Relaxed structures: Nb2Cr2CN

One point defect at a time was put into Nb2Cr2CN: Cr vacancy (next to 1 C); H interstitial. The perfect cell has 24 atoms. Its lattice was held, and the atoms relaxed.

Nb2Cr2CN (P21/m), relaxed in r2SCAN:
{"group": "P2_1/m", "cell": {"a": 6.107, "b": 3.046, "c": 7.298, "beta": 90.04}, "sites": [["C", "2e", 0.1257, 0.75, 0.1452], ["Cr", "2e", 0.1264, 0.75, 0.4223], ["Cr", "2e", 0.377, 0.25, 0.5827], ["N", "2e", 0.3767, 0.25, 0.8591], ["Nb", "2e", 0.1225, 0.75, 0.8326], ["Nb", "2e", 0.3723, 0.25, 0.1747]]}

A neutral Cr vacancy (next to 1 C) in Nb2Cr2CN (P21/m), 24-atom cell, relaxed in r2SCAN:
23
Lattice="0 -6.0911 0 6.1073 0 0.0023 0.0028 3.0455 7.2976" pbc="T T T"
N 2.307 -5.33 1.062
C 5.347 -5.33 1.086
N 2.307 -2.284 1.12
C 5.344 -2.284 1.058
Nb 0.719 -3.84 1.185
Nb 0.719 -0.728 1.185
Nb 3.881 -3.847 1.274
Nb 3.881 -0.721 1.274
Cr 2.289 -2.284 3.094
Cr 5.329 -2.284 3.107
Cr 2.307 0.761 3.079
Cr 0.8 -3.791 4.189
Cr 3.755 -3.768 4.215
Cr 0.8 -0.777 4.189
Cr 3.755 -0.8 4.215
Nb 2.285 -2.284 6.021
Nb 5.361 0.761 6.036
Nb 5.356 -2.284 6.059
Nb 2.283 0.761 6.093
C 0.765 -0.762 6.227
C 0.765 2.285 6.227
N 3.815 -0.761 6.263
N 3.815 2.284 6.263

A neutral Cr vacancy (next to 1 C) in Nb2Cr2CN (P21/m), 24-atom cell, relaxed in PBEsol:
23
Lattice="0 -6.0704 0 6.0828 0 0.0019 0.0023 3.0352 7.2196" pbc="T T T"
N 2.294 -5.312 1.049
C 5.327 -5.312 1.101
N 2.294 -2.276 1.104
C 5.323 -2.276 1.056
Nb 0.722 -3.828 1.151
Nb 3.857 -3.835 1.228
Nb 0.722 -0.725 1.151
Nb 3.857 -0.718 1.228
Cr 2.281 -2.276 3.047
Cr 2.3 0.759 3.049
Cr 5.309 -2.276 3.077
Cr 0.789 -3.786 4.149
Cr 0.789 -0.766 4.149
Cr 3.751 -3.768 4.174
Cr 3.751 -0.785 4.174
Nb 2.276 -2.276 5.968
Nb 5.33 -2.276 6.02
Nb 5.334 0.759 6.013
C 0.76 -0.762 6.147
Nb 2.275 0.759 6.073
C 0.76 2.28 6.147
N 3.802 -0.762 6.178
N 3.802 2.28 6.178

A neutral H interstitial in Nb2Cr2CN (P21/m), 24-atom cell, relaxed in r2SCAN:
25
Lattice="0 -6.0911 0 6.1073 0 0.0023 0.0028 3.0455 7.2976" pbc="T T T"
N 2.343 -5.332 1.091
C 5.381 -5.33 1.101
N 2.343 -2.284 1.091
C 5.381 -2.287 1.101
Nb 0.79 -3.808 1.275
Nb 3.874 -3.808 1.328
Nb 0.792 -0.763 1.275
Nb 3.875 -0.763 1.326
Cr 2.345 -2.29 3.105
Cr 5.38 -2.219 3.115
Cr 5.38 0.694 3.115
Cr 2.345 0.765 3.105
H 5.38 -3.808 3.774
Cr 0.894 -3.808 4.299
Cr 3.77 -3.808 4.339
Cr 0.811 -0.763 4.281
Cr 3.852 -0.763 4.32
Nb 2.316 -2.283 6.098
Nb 5.405 -2.282 6.145
Nb 2.316 0.758 6.098
Nb 5.405 0.756 6.145
C 0.812 -0.763 6.307
N 3.848 -0.763 6.341
C 0.81 2.283 6.31
N 3.85 2.283 6.343

A neutral H interstitial in Nb2Cr2CN (P21/m), 24-atom cell, relaxed in PBEsol:
25
Lattice="0 -6.0704 0 6.0828 0 0.0019 0.0023 3.0352 7.2196" pbc="T T T"
N 2.332 -5.313 1.09
C 5.361 -5.313 1.096
N 2.332 -2.277 1.09
C 5.361 -2.278 1.096
Nb 0.79 -3.795 1.245
Nb 0.795 -0.76 1.237
Nb 3.856 -3.795 1.295
Nb 3.855 -0.76 1.285
Cr 2.336 -2.279 3.07
Cr 5.358 -2.204 3.077
Cr 5.358 0.684 3.077
Cr 2.336 0.759 3.07
H 5.358 -3.795 3.723
Cr 0.81 -0.76 4.239
Cr 0.896 -3.795 4.259
Cr 3.751 -3.795 4.297
Cr 3.833 -0.76 4.276
Nb 2.311 -2.273 6.06
Nb 5.377 -2.275 6.095
Nb 2.311 0.752 6.06
Nb 5.377 0.755 6.095
C 0.806 -0.76 6.234
C 0.807 2.275 6.235
N 3.834 -0.76 6.264
N 3.834 2.275 6.267
